Relaxed structures: MnRh2Al

Films of MnRh2Al with (110) faces were cut to different thicknesses. Each has the bulk's composition, and bare surfaces. The in-plane lattice was held at the bulk's, and all atoms relaxed.

MnRh2Al (Fm-3m), spin-polarized, relaxed in r2SCAN:
{"group": "Fm-3m", "cell": {"a": 6.009}, "sites": [["Al", "4b", 0, 0, 0.5], ["Mn", "4a", 0, 0, 0], ["Rh", "8c", 0.25, 0.25, 0.25]]}

MnRh2Al (Fm-3m), spin-polarized, relaxed in r2SCAN+rVV10:
{"group": "Fm-3m", "cell": {"a": 5.99}, "sites": [["Al", "4b", 0, 0, 0.5], ["Mn", "4a", 0, 0, 0], ["Rh", "8c", 0.25, 0.25, 0.25]]}

The (110) surface of MnRh2Al (Fm-3m), 4.2 Å film, spin-polarized, relaxed in r2SCAN:
8
Lattice="4.2489 0 0 0 6.0089 0 0 0 15.1064" pbc="T T F"
Mn 2.124 3.004 6.352
Al 2.124 0 6.577
Rh 0 1.438 6.582
Rh 0 4.571 6.582
Rh 2.124 1.567 8.525
Al 0 3.004 8.53
Rh 2.124 4.442 8.525
Mn 0 0 8.755

The (110) surface of MnRh2Al (Fm-3m), 4.2 Å film, spin-polarized, relaxed in PBEsol:
8
Lattice="4.2128 0 0 0 5.9578 0 0 0 15.1064" pbc="T T F"
Mn 2.106 2.979 6.412
Al 2.106 0 6.486
Rh 0 1.461 6.602
Rh 0 4.497 6.602
Rh 2.106 1.518 8.505
Rh 2.106 4.44 8.505
Al 0 2.979 8.62
Mn 0 0 8.694

The (110) surface of MnRh2Al (Fm-3m), 4.2 Å film, spin-polarized, relaxed in r2SCAN+rVV10:
8
Lattice="4.2359 0 0 0 5.9904 0 0 0 15.1064" pbc="T T F"
Mn 2.118 2.995 6.349
Al 2.118 0 6.561
Rh 0 1.437 6.586
Rh 0 4.553 6.586
Rh 2.118 1.558 8.52
Al 0 2.995 8.545
Rh 2.118 4.432 8.52
Mn 0 0 8.757

The (110) surface of MnRh2Al (Fm-3m), 6.3 Å film, spin-polarized, relaxed in r2SCAN:
12
Lattice="4.2489 0 0 0 6.0089 0 0 0 17.2129" pbc="T T F"
Mn 2.124 3.004 6.388
Al 2.124 0 6.549
Rh 0 1.467 6.576
Rh 0 4.542 6.576
Mn 0 0 8.606
Rh 2.124 1.531 8.606
Al 0 3.004 8.606
Rh 2.124 4.478 8.606
Rh 0 1.467 10.637
Rh 0 4.542 10.637
Al 2.124 0 10.664
Mn 2.124 3.004 10.824

The (110) surface of MnRh2Al (Fm-3m), 6.3 Å film, spin-polarized, relaxed in PBEsol:
12
Lattice="4.2128 0 0 0 5.9578 0 0 0 17.2129" pbc="T T F"
Mn 2.106 2.979 6.428
Al 2.106 0 6.495
Rh 0 1.467 6.613
Rh 0 4.49 6.613
Mn 0 0 8.606
Rh 2.106 1.493 8.606
Al 0 2.979 8.606
Rh 2.106 4.464 8.606
Rh 0 1.467 10.6
Rh 0 4.49 10.6
Al 2.106 0 10.718
Mn 2.106 2.979 10.785

The (110) surface of MnRh2Al (Fm-3m), 6.3 Å film, spin-polarized, relaxed in r2SCAN+rVV10:
12
Lattice="4.2359 0 0 0 5.9904 0 0 0 17.2129" pbc="T T F"
Mn 2.118 2.995 6.389
Al 2.118 0 6.542
Rh 0 1.464 6.581
Rh 0 4.527 6.581
Mn 0 0 8.606
Rh 2.118 1.525 8.606
Al 0 2.995 8.606
Rh 2.118 4.466 8.606
Rh 0 1.464 10.632
Rh 0 4.527 10.632
Al 2.118 0 10.671
Mn 2.118 2.995 10.824

The (110) surface of MnRh2Al (Fm-3m), 8.4 Å film, spin-polarized, relaxed in r2SCAN:
16
Lattice="4.2489 0 0 0 6.0089 0 0 0 19.3193" pbc="T T F"
Mn 2.124 3.004 6.387
Al 2.124 0 6.536
Rh 0 1.465 6.542
Rh 0 4.544 6.542
Mn 0 0 8.597
Rh 2.124 1.518 8.603
Al 0 3.004 8.59
Rh 2.124 4.491 8.603
Al 2.124 0 10.73
Rh 0 1.486 10.716
Mn 2.124 3.004 10.722
Rh 0 4.523 10.716
Rh 2.124 1.539 12.778
Al 0 3.004 12.784
Rh 2.124 4.47 12.778
Mn 0 0 12.933

The (110) surface of MnRh2Al (Fm-3m), 8.4 Å film, spin-polarized, relaxed in PBEsol:
16
Lattice="4.2128 0 0 0 5.9578 0 0 0 19.3193" pbc="T T F"
Mn 2.106 2.979 6.421
Al 2.106 0 6.475
Rh 0 1.481 6.611
Rh 0 4.477 6.611
Mn 0 0 8.598
Rh 2.106 1.497 8.613
Al 0 2.979 8.629
Rh 2.106 4.461 8.613
Al 2.106 0 10.69
Rh 0 1.482 10.706
Mn 2.106 2.979 10.722
Rh 0 4.476 10.706
Rh 2.106 1.498 12.708
Rh 2.106 4.46 12.708
Al 0 2.979 12.845
Mn 0 0 12.898

The (110) surface of MnRh2Al (Fm-3m), 8.4 Å film, spin-polarized, relaxed in r2SCAN+rVV10:
16
Lattice="4.2359 0 0 0 5.9904 0 0 0 19.3193" pbc="T T F"
Mn 2.118 2.995 6.389
Al 2.118 0 6.53
Rh 0 1.462 6.55
Rh 0 4.528 6.55
Mn 0 0 8.6
Rh 2.118 1.513 8.604
Al 0 2.995 8.596
Rh 2.118 4.477 8.604
Al 2.118 0 10.723
Rh 0 1.482 10.715
Mn 2.118 2.995 10.719
Rh 0 4.509 10.715
Rh 2.118 1.533 12.769
Al 0 2.995 12.79
Rh 2.118 4.458 12.769
Mn 0 0 12.931
